Relaxed structures: NaCeSe2

Films of NaCeSe2 were cut with (10-10) or (11-20) faces. Each has the bulk's composition, and bare surfaces. The in-plane lattice was held at the bulk's, and all atoms relaxed.

NaCeSe2 (R-3m), spin-polarized, relaxed in PBEsol (our DFT code):
{"group": "R-3m", "cell": {"a": 4.234, "c": 20.581}, "sites": [["Ce", "3b", 0, 0, 0.5], ["Na", "3a", 0, 0, 0], ["Se", "6c", 0, 0, 0.2455]]}

NaCeSe2 (R-3m), spin-polarized, relaxed in r2SCAN (VASP):
{"group": "R-3m", "cell": {"a": 4.316, "c": 20.674}, "sites": [["Ce", "3b", 0, 0, 0.5], ["Na", "3a", 0, 0, 0], ["Se", "6c", 0, 0, 0.2462]]}

The (11-20) surface of NaCeSe2 (R-3m), 12.7 Å film, spin-polarized, relaxed in PBEsol (our DFT code):
24
Lattice="7.283 0 0 -2.4619 6.9087 0 0 0 23.5861" pbc="T T F"
Se 1.39 1.702 6.492
Se 3.431 5.207 6.492
Ce 3.641 0 6.701
Na -1.231 3.454 6.737
Na 0 0 8.504
Ce 2.411 3.454 8.513
Se 4.781 1.698 8.633
Se 0.04 5.211 8.633
Se 1.297 1.764 10.71
Se 3.524 5.145 10.71
Ce 3.641 0 10.802
Na -1.231 3.454 10.807
Na 0 0 12.779
Ce 2.411 3.454 12.784
Se 4.755 1.691 12.876
Se 0.066 5.218 12.876
Se 1.271 1.757 14.953
Se 3.55 5.152 14.953
Ce 3.641 0 15.073
Na -1.231 3.454 15.082
Na 0 0 16.849
Ce 2.411 3.454 16.885
Se 4.662 1.753 17.094
Se 0.159 5.156 17.094
